Relaxed structures: LiOs2CuO6

In LiOs2CuO6, every Os atom was replaced by Fe, Ru or Pt. Each began in the structure of LiOs2CuO6, and the atoms and the lattice relaxed within its symmetry.

LiOs2CuO6 (R32), relaxed in AM05 (SIESTA):
{"group": "R32", "cell": {"a": 5.143, "c": 13.089}, "sites": [["Cu", "3a", 0, 0, 0], ["Li", "3b", 0, 0, 0.5], ["O", "9d", 0, 0.6251, 0], ["O", "9e", 0, 0.375, 0.5], ["Os", "6c", 0, 0, 0.2482]]}

LiFe2CuO6 (R32), spin-polarized, not the ground state, unstable to distortion according to a learned potential, relaxed in AM05 (SIESTA):
{"group": "R32", "cell": {"a": 4.954, "c": 12.462}, "sites": [["Cu", "3a", 0, 0, 0], ["Fe", "6c", 0, 0, 0.2482], ["Li", "3b", 0, 0, 0.5], ["O", "9d", 0, 0.6166, 0], ["O", "9e", 0, 0.3889, 0.5]]}

LiRu2CuO6 (R32), relaxed in AM05 (SIESTA):
{"group": "R32", "cell": {"a": 5.112, "c": 13.078}, "sites": [["Cu", "3a", 0, 0, 0], ["Li", "3b", 0, 0, 0.5], ["O", "9d", 0, 0.6291, 0], ["O", "9e", 0, 0.3743, 0.5], ["Ru", "6c", 0, 0, 0.2477]]}

LiPt2CuO6 (R32), spin-polarized, unstable to distortion according to a learned potential, relaxed in AM05 (SIESTA) (doubtful):
{"group": "R32", "cell": {"a": 5.196, "c": 13.056}, "sites": [["Cu", "3a", 0, 0, 0], ["Li", "3b", 0, 0, 0.5], ["O", "9d", 0, 0.639, 0], ["O", "9e", 0, 0.3592, 0.5], ["Pt", "6c", 0, 0, 0.2483]]}

LiFe2CuO6 (R32), held on the lattice of LiOs2CuO6, spin-polarized, relaxed in PBE (VASP):
{"group": "R32", "cell": {"a": 5.173, "c": 13.426}, "sites": [["Cu", "3a", 0, 0, 0], ["Fe", "6c", 0, 0, 0.2467], ["Li", "3b", 0, 0, 0.5], ["O", "9d", 0, 0.6247, 0], ["O", "9e", 0, 0.3983, 0.5]]}

LiFe2CuO6 (R32), held on the lattice of LiOs2CuO6, spin-polarized, relaxed in AM05 (SIESTA):
{"group": "R32", "cell": {"a": 5.143, "c": 13.088}, "sites": [["Cu", "3a", 0, 0, 0], ["Fe", "6c", 0, 0, 0.2476], ["Li", "3b", 0, 0, 0.5], ["O", "9d", 0, 0.619, 0], ["O", "9e", 0, 0.4028, 0.5]]}
